Relaxed structures: Ta5HfC3Si3

Biaxial strain was applied to Ta5HfC3Si3 in the (001) plane. Positive strain is tensile. Indices refer to the conventional cell of the ordered crystal (Cm). The atoms and the rest of the lattice relaxed, so that the only stress is the imposed one.

Ta5HfC3Si3 (Cm), -1% biaxial strain in the (001) plane, relaxed in PBEsol:
{"group": "Cm", "cell": {"a": 19.602, "b": 3.102, "c": 5.584, "beta": 103.12}, "sites": [["C", "2a", 0.2531, 0, 0.2408], ["C", "2a", 0.2543, 0.5, 0.7304], ["C", "2a", 0.3835, 0.5, 0.5187], ["Hf", "2a", 0.4625, 0, 0.5307], ["Si", "2a", 0.0841, 0, 0.5409], ["Si", "2a", 0.0926, 0.5, 0.8739], ["Si", "2a", 0.4201, 0, 0.0027], ["Ta", "2a", 0.028, 0, 0.107], ["Ta", "2a", 0.1854, 0.5, 0.3471], ["Ta", "2a", 0.1987, 0, 0.8618], ["Ta", "2a", 0.3156, 0, 0.6076], ["Ta", "2a", 0.3222, 0.5, 0.1383]]}

Ta5HfC3Si3 (Cm), -2% biaxial strain in the (001) plane, relaxed in PBEsol:
{"group": "Cm", "cell": {"a": 19.403, "b": 3.07, "c": 5.631, "beta": 102.92}, "sites": [["C", "2a", 0.2528, 0, 0.2432], ["C", "2a", 0.2537, 0.5, 0.7306], ["C", "2a", 0.3836, 0.5, 0.517], ["Hf", "2a", 0.4632, 0, 0.5267], ["Si", "2a", 0.0847, 0, 0.5397], ["Si", "2a", 0.0916, 0.5, 0.8696], ["Si", "2a", 0.4204, 0, 0.0001], ["Ta", "2a", 0.0291, 0, 0.1093], ["Ta", "2a", 0.1845, 0.5, 0.35], ["Ta", "2a", 0.1985, 0, 0.8664], ["Ta", "2a", 0.3155, 0, 0.6077], ["Ta", "2a", 0.3225, 0.5, 0.1397]]}

Ta5HfC3Si3 (Cm), -3% biaxial strain in the (001) plane, relaxed in PBEsol:
{"group": "Cm", "cell": {"a": 19.204, "b": 3.039, "c": 5.685, "beta": 102.36}, "sites": [["C", "2a", 0.1163, 0, 0.4845], ["C", "2a", 0.2472, 0.5, 0.7498], ["C", "2a", 0.2475, 0, 0.2669], ["Hf", "2a", 0.0363, 0.5, 0.4813], ["Si", "2a", 0.0789, 0.5, 0.0011], ["Si", "2a", 0.4099, 0, 0.1435], ["Si", "2a", 0.4151, 0.5, 0.4666], ["Ta", "2a", 0.1777, 0, 0.8567], ["Ta", "2a", 0.1844, 0.5, 0.3891], ["Ta", "2a", 0.3025, 0.5, 0.1236], ["Ta", "2a", 0.3157, 0, 0.6423], ["Ta", "2a", 0.4684, 0.5, 0.8947]]}

Ta5HfC3Si3 (Cm), -3% biaxial strain in the (001) plane, other dimensions held, relaxed in PBEsol:
{"group": "Cm", "cell": {"a": 19.206, "b": 3.039, "c": 5.526, "beta": 102.85}, "sites": [["C", "2a", 0.1156, 0, 0.4798], ["C", "2a", 0.2464, 0, 0.2684], ["C", "2a", 0.2471, 0.5, 0.7557], ["Hf", "2a", 0.0361, 0.5, 0.4737], ["Si", "2a", 0.0794, 0.5, 0.0013], ["Si", "2a", 0.4084, 0, 0.1314], ["Si", "2a", 0.4159, 0.5, 0.4614], ["Ta", "2a", 0.1768, 0, 0.8613], ["Ta", "2a", 0.1843, 0.5, 0.3907], ["Ta", "2a", 0.3021, 0.5, 0.1325], ["Ta", "2a", 0.3167, 0, 0.6497], ["Ta", "2a", 0.4712, 0.5, 0.8942]]}
